Relaxed structures: Ti6CBi2

Films of Ti6CBi2 with (101) faces were cut to different thicknesses. Each has the bulk's composition, and bare surfaces. Indices refer to the conventional cell of the ordered crystal (I4/mmm). On the cubic axes of the simpler crystal in which Ti and Bi aren't told apart, (101) is of the type {111}. The in-plane lattice was held at the bulk's, and all atoms relaxed.

The (101) surface of Ti6CBi2 (I4/mmm), 4.8 Å film, relaxed in PBEsol:
9
Lattice="5.922 0.0024 0 -2.9415 5.1398 0 0 0 15.4715" pbc="T T F"
Bi 5.9 0.015 6.085
Ti -1.451 2.605 6.681
Ti 1.43 2.606 6.666
Ti -0.001 5.107 6.681
C 2.944 1.728 7.736
Ti 1.418 0.849 8.79
Ti 4.458 0.851 8.805
Ti 2.948 3.49 8.79
Bi -0.011 3.441 9.386

The (101) surface of Ti6CBi2 (I4/mmm), 9.7 Å film, relaxed in PBEsol:
18
Lattice="5.922 0.0024 0 -2.9415 5.1398 0 0 0 20.3126" pbc="T T F"
Bi -2.939 5.138 6.216
Ti 2.969 0.045 6.625
Ti 1.527 2.55 6.611
Ti 4.417 2.544 6.625
C 2.961 1.718 7.804
Ti 1.395 0.831 8.944
Ti 2.953 3.519 8.944
Ti 4.502 0.826 8.97
Bi -0.008 3.439 8.986
Bi 2.918 1.743 11.326
Ti -1.591 4.357 11.343
Ti -0.043 1.664 11.369
Ti 1.515 4.352 11.369
C -0.051 3.464 12.509
Ti -1.507 2.639 13.688
Ti 1.384 2.633 13.701
Ti -0.058 5.138 13.688
Bi 5.85 0.044 14.097

The (101) surface of Ti6CBi2 (I4/mmm), 14.5 Å film, relaxed in PBEsol:
27
Lattice="5.922 0.0024 0 -2.9415 5.1398 0 0 0 25.1536" pbc="T T F"
Bi 5.916 0.006 6.212
Ti 2.959 0.051 6.626
Ti 4.407 2.549 6.626
Ti 1.518 2.555 6.62
C 2.955 1.722 7.809
Ti 1.397 0.832 8.949
Ti 2.953 3.517 8.949
Ti 4.497 0.829 8.962
Bi -0.009 3.44 8.961
Ti -0.031 1.712 11.333
Ti -1.531 4.323 11.323
Ti 1.479 4.318 11.333
Bi 2.929 1.737 11.363
C -0.034 3.454 12.577
Bi 5.867 0.034 13.791
Ti 2.905 0.057 13.821
Ti 1.464 2.586 13.83
Ti 4.376 2.593 13.821
Ti 1.478 0.937 16.205
Ti 4.3 0.943 16.191
Ti 2.902 3.394 16.205
Bi -0.058 3.468 16.192
C 5.841 0.049 17.345
Ti -0.085 1.718 18.527
Ti -1.586 4.354 18.534
Ti 1.448 4.362 18.527
Bi 2.88 1.765 18.941

The (101) surface of Ti6CBi2 (I4/mmm), 19.4 Å film, relaxed in PBEsol:
36
Lattice="5.922 0.0024 0 -2.9415 5.1398 0 0 0 29.9946" pbc="T T F"
Bi 5.915 0.006 6.213
Ti 2.959 0.046 6.637
Ti 1.514 2.558 6.631
Ti 4.411 2.552 6.637
C 2.956 1.722 7.811
Ti 1.396 0.831 8.947
Ti 2.953 3.518 8.947
Ti 4.498 0.828 8.961
Bi -0.008 3.44 8.974
Ti -0.029 1.715 11.342
Ti -1.527 4.32 11.333
Ti 1.478 4.315 11.342
Bi 2.931 1.736 11.36
C -0.032 3.453 12.59
Bi 5.87 0.033 13.768
Ti 2.909 0.056 13.823
Ti 1.469 2.583 13.828
Ti 4.377 2.59 13.823
Ti 1.441 0.907 16.172
Ti 4.349 0.914 16.167
Ti 2.91 3.441 16.172
Bi -0.051 3.465 16.227
C 5.85 0.044 17.405
Bi 2.887 1.761 18.635
Ti -0.074 1.78 18.653
Ti -1.518 4.315 18.661
Ti 1.399 4.322 18.653
Bi 5.827 0.057 21.021
Ti -1.499 2.664 21.047
Ti 1.32 2.669 21.034
Ti -0.076 5.119 21.047
C 2.863 1.775 22.184
Ti 1.407 0.945 23.358
Ti 4.305 0.94 23.364
Ti 2.86 3.451 23.358
Bi -0.097 3.491 23.781
